Computed properties of Co4Fe3Ni (P-4m2)

This crystal was built from Mn4Fe3Ni (Pmm2; itself made from Fe by substitution) by replacing Mn by Co.

PBEsol: plane-wave DFT (our DFT code), gave the structure
HSE06: hybrid DFT (our DFT code), relaxed for itself
SevenNet-l3i5: machine-learned potential, relaxed for itself

Computing times, on virtual CPUs of a shared AMD EPYC server
Method | k-points | One run
PBEsol (our DFT code) | 11×11×5 | 1.7 min on 1 CPU
r2SCAN (VASP) | 11×11×5 | not given
HSE06 (our DFT code) | 9×9×4 | 89 s on 12 CPUs
SevenNet-l3i5 | n/a | under 1 s on 1 CPU
PBEsol+DMFT (w2dynamics) | 14×14×6 | not given
One run is the wall time to compute the 8-atom cell from scratch, at fixed geometry with those k-points, plus any analysis of its bands, orbitals and charges, which differs between methods. DMFT's k-points and times are for primitive cells, which can have fewer atoms, and one run covers its bands and all the iterations of its loop.

HSE06 tends to make a metal's bands too wide and its moments too large, so a GGA is often nearer to measurement. The density of states is a broadened average over interpolated bands, and can be 20% or more from the value at the Fermi level itself. Bulk Co4Fe3Ni was computed with parallel spins. At its relaxed geometry under PBEsol, the lower of two antiparallel starts ends about 25 meV per magnetic atom higher, and no other order was tried.

Property | PBEsol | HSE06 | SevenNet-l3i5
Formation energy (eV/atom) | 0.027 | −0.140 | −0.060
Spin moment per atom (μB) | 1.80 | 2.14 | n/a
Volume per atom (Å³) | 10.73 | 11.73 | 10.86
Bulk modulus (GPa) | n/a | n/a | 198
Density of states at E_F (states/eV per atom) | 1.04 | 0.34 | n/a

It has no band gap in PBEsol, and the states at the Fermi level are mainly Co d and Fe d. It has none in HSE06 either. Dynamical mean-field theory (PBEsol+DMFT in w2dynamics; U = 7.3 eV and J = 0.88 eV on Co d; U = 6.6 eV and J = 0.82 eV on Fe d; U = 8.5 eV and J = 0.93 eV on Ni d) describes the paramagnet at 600 K. Such results depend on U and J. The paramagnet is a bad metal, in which d electrons of Fe scatter too strongly to form quasiparticles, so it has no mass enhancement. It has unscreened d moments of up to 1.7 μB.

At 0 K, SevenNet-l3i5 finds no imaginary vibration in a supercell of 64 atoms. In PBEsol it is unstable against its elements.

The crystal is tetragonal (P-4m2). Its primitive cell in JSON:
{"lattice_angstrom": [[3.4525, 0.0, 0.0], [0.0, 3.4525, 0.0], [0.0, 0.0, 7.1999]], "species": ["Co", "Co", "Co", "Co", "Fe", "Fe", "Fe", "Ni"], "fractional": [[0.5, 0.0, 0.2441], [0.5, 0.5, 0.0], [0.0, 0.5, 0.7559], [0.5, 0.5, 0.5], [0.5, 0.0, 0.7572], [0.0, 0.0, 0.5], [0.0, 0.5, 0.2428], [0.0, 0.0, 0.0]]}